Crystal record: B2Ga2Al3Sb7 (R3m)

B2Ga2Al3Sb7 was modelled from In2Ga2Al3As7 (R3m; itself made from AlAs by substitution) by replacing In by B, then replacing As by Sb.

How was it computed?
The geometry is from r2SCAN (our DFT code, 500 eV cutoff) under symmetry constraints. Single-point runs followed with the hybrid PBEsol0 (VASP). Values from PBEsol (our DFT code) follow a separate relaxation.

Computing times, on virtual CPUs of a shared AMD EPYC server
Method | k-points | One run
r2SCAN (our DFT code) | 7×7×7 | 1.9 min on 2 CPUs
PBEsol (our DFT code) | 7×7×7 | 2.3 min on 1 CPU
r2SCAN+D3(BJ) (VASP) | 7×7×7 | not given
PBEsol0 (VASP) | 4×4×4 | not given
One run is the wall time to compute the 14-atom cell from scratch, at fixed geometry with those k-points, plus any analysis of its bands, orbitals and charges, which differs between methods.

Spin-orbit coupling is left out of the properties listed below, though the crystal holds Sb. PBEsol0 is a global hybrid on PBEsol.

Where are the atoms?
The crystal is trigonal (R3m). Its primitive cell in POSCAR format:
B2Ga2Al3Sb7
1.0
2.0891 3.6184 0
-2.0891 3.6184 0
0 -2.4123 24.1642
Al Ga Sb B
3 2 7 2
Direct
0.9976 0.9976 0.9928
0.8562 0.8562 0.5686
0.431 0.431 0.293
0.573 0.573 0.7191
0.7144 0.7144 0.1431
0.3171 0.3171 0.9514
0.6095 0.6095 0.8284
0.8929 0.8929 0.6787
0.1758 0.1758 0.5273
0.468 0.468 0.4039
0.7507 0.7507 0.2521
0.0343 0.0343 0.1029
0.2855 0.2855 0.8564
0.1441 0.1441 0.4324

What does the calculation predict?
Band gap (eV): r2SCAN gives 0.00, PBEsol0 gives 0.75, PBEsol gives 0.00
Formation energy (eV/atom): r2SCAN gives 0.063, PBEsol gives 0.169
Volume per atom (Å³): r2SCAN gives 26.09, PBEsol gives 25.71
Bulk modulus (GPa): PBEsol gives 60

It has no band gap in r2SCAN. MN15-L in the program VASP has no result, as it failed a test of convergence.

What is known of its stability?
At 0 K, r2SCAN finds no imaginary vibration at the zone centre. In r2SCAN it is unstable against its elements.